Relaxed structures: Sc3Ga

In Sc3Ga, every Ga atom was replaced by Al or Zn. Each began in the structure of Sc3Ga, and the atoms and the lattice relaxed within its symmetry.

Sc3Ga (I4/mmm), relaxed in AM05 (VASP):
{"group": "I4/mmm", "cell": {"a": 4.219, "c": 9.172}, "sites": [["Ga", "2b", 0, 0, 0.5], ["Sc", "2a", 0, 0, 0], ["Sc", "4d", 0, 0.5, 0.25]]}

Sc3Ga (I4/mmm), relaxed in OFR2 (VASP):
{"group": "I4/mmm", "cell": {"a": 4.191, "c": 9.466}, "sites": [["Ga", "2b", 0, 0, 0.5], ["Sc", "2a", 0, 0, 0], ["Sc", "4d", 0, 0.5, 0.25]]}

Sc3Ga (I4/mmm), relaxed in HSE06 (our DFT code):
{"group": "I4/mmm", "cell": {"a": 4.215, "c": 9.677}, "sites": [["Ga", "2b", 0, 0, 0.5], ["Sc", "2a", 0, 0, 0], ["Sc", "4d", 0, 0.5, 0.25]]}

Sc3Ga (I4/mmm), relaxed in LDA (CP2K):
{"group": "I4/mmm", "cell": {"a": 4.155, "c": 8.978}, "sites": [["Ga", "2b", 0, 0, 0.5], ["Sc", "2a", 0, 0, 0], ["Sc", "4d", 0, 0.5, 0.25]]}

Sc3Al (I4/mmm), relaxed in PBEsol (our DFT code):
{"group": "I4/mmm", "cell": {"a": 4.302, "c": 9.07}, "sites": [["Al", "2b", 0, 0, 0.5], ["Sc", "2a", 0, 0, 0], ["Sc", "4d", 0, 0.5, 0.25]]}

Sc3Al (I4/mmm), relaxed in AM05 (VASP):
{"group": "I4/mmm", "cell": {"a": 4.312, "c": 9.072}, "sites": [["Al", "2b", 0, 0, 0.5], ["Sc", "2a", 0, 0, 0], ["Sc", "4d", 0, 0.5, 0.25]]}

Sc3Al (I4/mmm), relaxed in r2SCAN (our DFT code):
{"group": "I4/mmm", "cell": {"a": 4.288, "c": 9.5}, "sites": [["Al", "2b", 0, 0, 0.5], ["Sc", "2a", 0, 0, 0], ["Sc", "4d", 0, 0.5, 0.25]]}

Sc3Al (I4/mmm), relaxed in OFR2 (VASP):
{"group": "I4/mmm", "cell": {"a": 4.302, "c": 9.27}, "sites": [["Al", "2b", 0, 0, 0.5], ["Sc", "2a", 0, 0, 0], ["Sc", "4d", 0, 0.5, 0.25]]}

Sc3Al (I4/mmm), relaxed in HSE06 (our DFT code):
{"group": "I4/mmm", "cell": {"a": 4.269, "c": 9.709}, "sites": [["Al", "2b", 0, 0, 0.5], ["Sc", "2a", 0, 0, 0], ["Sc", "4d", 0, 0.5, 0.25]]}

Sc3Al (I4/mmm), relaxed in LDA (CP2K):
{"group": "I4/mmm", "cell": {"a": 4.256, "c": 8.895}, "sites": [["Al", "2b", 0, 0, 0.5], ["Sc", "2a", 0, 0, 0], ["Sc", "4d", 0, 0.5, 0.25]]}

Sc3Zn (I4/mmm), unstable to distortion according to a learned potential, relaxed in AM05 (VASP):
{"group": "I4/mmm", "cell": {"a": 4.309, "c": 8.85}, "sites": [["Sc", "2a", 0, 0, 0], ["Sc", "4d", 0, 0.5, 0.25], ["Zn", "2b", 0, 0, 0.5]]}

Sc3Zn (I4/mmm), unstable to distortion according to a learned potential, relaxed in r2SCAN (our DFT code):
{"group": "I4/mmm", "cell": {"a": 4.288, "c": 9.271}, "sites": [["Sc", "2a", 0, 0, 0], ["Sc", "4d", 0, 0.5, 0.25], ["Zn", "2b", 0, 0, 0.5]]}

Sc3Zn (I4/mmm), unstable to distortion according to a learned potential, relaxed in OFR2 (VASP):
{"group": "I4/mmm", "cell": {"a": 4.287, "c": 9.087}, "sites": [["Sc", "2a", 0, 0, 0], ["Sc", "4d", 0, 0.5, 0.25], ["Zn", "2b", 0, 0, 0.5]]}

Sc3Zn (I4/mmm), unstable to distortion according to a learned potential, relaxed in HSE06 (our DFT code) (doubtful: it relaxed to a cell whose proportions differ from the given one's by over 8%):
{"group": "I4/mmm", "cell": {"a": 4.218, "c": 9.916}, "sites": [["Sc", "2a", 0, 0, 0], ["Sc", "4d", 0, 0.5, 0.25], ["Zn", "2b", 0, 0, 0.5]]}

Sc3Zn (I4/mmm), unstable to distortion according to a learned potential, relaxed in LDA (CP2K):
{"group": "I4/mmm", "cell": {"a": 4.228, "c": 8.679}, "sites": [["Sc", "2a", 0, 0, 0], ["Sc", "4d", 0, 0.5, 0.25], ["Zn", "2b", 0, 0, 0.5]]}

Sc3Al (I4/mmm), held on the lattice of Sc3Ga, relaxed in PBEsol (our DFT code):
{"group": "I4/mmm", "cell": {"a": 4.21, "c": 9.165}, "sites": [["Al", "2b", 0, 0, 0.5], ["Sc", "2a", 0, 0, 0], ["Sc", "4d", 0, 0.5, 0.25]]}

Sc3Al (I4/mmm), held on the lattice of Sc3Ga, relaxed in AM05 (VASP):
{"group": "I4/mmm", "cell": {"a": 4.218, "c": 9.176}, "sites": [["Al", "2b", 0, 0, 0.5], ["Sc", "2a", 0, 0, 0], ["Sc", "4d", 0, 0.5, 0.25]]}

Sc3Al (I4/mmm), held on the lattice of Sc3Ga, relaxed in r2SCAN (our DFT code):
{"group": "I4/mmm", "cell": {"a": 4.202, "c": 9.593}, "sites": [["Al", "2b", 0, 0, 0.5], ["Sc", "2a", 0, 0, 0], ["Sc", "4d", 0, 0.5, 0.25]]}

Sc3Al (I4/mmm), held on the lattice of Sc3Ga, relaxed in OFR2 (VASP):
{"group": "I4/mmm", "cell": {"a": 4.191, "c": 9.468}, "sites": [["Al", "2b", 0, 0, 0.5], ["Sc", "2a", 0, 0, 0], ["Sc", "4d", 0, 0.5, 0.25]]}

Sc3Al (I4/mmm), held on the lattice of Sc3Ga, relaxed in HSE06 (our DFT code):
{"group": "I4/mmm", "cell": {"a": 4.215, "c": 9.676}, "sites": [["Al", "2b", 0, 0, 0.5], ["Sc", "2a", 0, 0, 0], ["Sc", "4d", 0, 0.5, 0.25]]}

Sc3Al (I4/mmm), held on the lattice of Sc3Ga, relaxed in LDA (CP2K):
{"group": "I4/mmm", "cell": {"a": 4.155, "c": 8.98}, "sites": [["Al", "2b", 0, 0, 0.5], ["Sc", "2a", 0, 0, 0], ["Sc", "4d", 0, 0.5, 0.25]]}
